Relaxed structures: NbMoRu6

One point defect at a time was put into strained NbMoRu6: Nb vacancy; Mo vacancy; C interstitial. The perfect cell has 32 atoms. Its lattice was held, and the atoms relaxed.

NbMoRu6 (P4/mmm), under +2% of biaxial strain in the (001) plane, relaxed in PBE (GPAW):
{"group": "P4/mmm", "cell": {"a": 3.944, "c": 7.576}, "sites": [["Mo", "1a", 0, 0, 0], ["Nb", "1b", 0, 0, 0.5], ["Ru", "1c", 0.5, 0.5, 0], ["Ru", "1d", 0.5, 0.5, 0.5], ["Ru", "4i", 0, 0.5, 0.2442]]}

A neutral Nb vacancy in NbMoRu6 (P4/mmm), under +2% of biaxial strain in the (001) plane, 32-atom cell, relaxed in PBE (GPAW):
{"group": "I4/mmm", "cell": {"a": 7.888, "c": 15.152}, "sites": [["Mo", "4d", 0, 0.5, 0.25], ["Mo", "4e", 0, 0, 0.2499], ["Nb", "2b", 0, 0, 0.5], ["Nb", "4c", 0, 0.5, 0], ["Ru", "8f", 0.25, 0.25, 0.25], ["Ru", "8h", 0.2418, 0.2418, 0], ["Ru", "16n", 0, 0.2473, 0.3725], ["Ru", "16n", 0, 0.2474, 0.1261]]}

A neutral Mo vacancy in NbMoRu6 (P4/mmm), under +2% of biaxial strain in the (001) plane, 32-atom cell, relaxed in PBE (GPAW):
{"group": "I4/mmm", "cell": {"a": 7.888, "c": 15.152}, "sites": [["Mo", "2b", 0, 0, 0.5], ["Mo", "4c", 0, 0.5, 0], ["Nb", "4d", 0, 0.5, 0.25], ["Nb", "4e", 0, 0, 0.2493], ["Ru", "8f", 0.25, 0.25, 0.25], ["Ru", "8h", 0.2496, 0.2496, 0], ["Ru", "16n", 0, 0.2474, 0.1194], ["Ru", "16n", 0, 0.2479, 0.3774]]}

A neutral C interstitial in NbMoRu6 (P4/mmm), under +2% of biaxial strain in the (001) plane, 32-atom cell, relaxed in PBE (GPAW):
{"group": "I4mm", "cell": {"a": 7.888, "c": 15.152}, "sites": [["C", "2a", 0, 0, 0.6251], ["Mo", "8c", 0.2462, 0.2462, 0.2522], ["Nb", "8c", 0.2454, 0.2454, 0.9987], ["Ru", "2a", 0, 0, 0.0007], ["Ru", "2a", 0, 0, 0.2496], ["Ru", "2a", 0, 0, 0.4937], ["Ru", "2a", 0, 0, 0.7574], ["Ru", "4b", 0, 0.5, 0.2507], ["Ru", "4b", 0, 0.5, 0.4996], ["Ru", "8d", 0, 0.2503, 0.1283], ["Ru", "8d", 0, 0.2511, 0.372], ["Ru", "8d", 0, 0.2517, 0.8721], ["Ru", "8d", 0, 0.2594, 0.6269]]}
